Relaxed structures: HgZnS2

In HgZnS2, every Hg atom was replaced by Mg, Cd or Pb. Each began in the structure of HgZnS2, and the atoms and the lattice relaxed within its symmetry.

MgZnS2 (P3m1), relaxed in PBE (VASP):
{"group": "P3m1", "cell": {"a": 3.943, "c": 6.427}, "sites": [["Mg", "1c", "2/3", "1/3", 0.4981], ["S", "1b", "1/3", "2/3", 0.3677], ["S", "1c", "2/3", "1/3", 0.8834], ["Zn", "1b", "1/3", "2/3", 0.0007]]}

PbZnS2 (P3m1), held on the lattice of HgZnS2, relaxed in PBE (VASP):
{"group": "P3m1", "cell": {"a": 4.022, "c": 6.686}, "sites": [["Pb", "1c", "2/3", "1/3", 0.5129], ["S", "1b", "1/3", "2/3", 0.3203], ["S", "1c", "2/3", "1/3", 0.937], ["Zn", "1b", "1/3", "2/3", 0.9797]]}
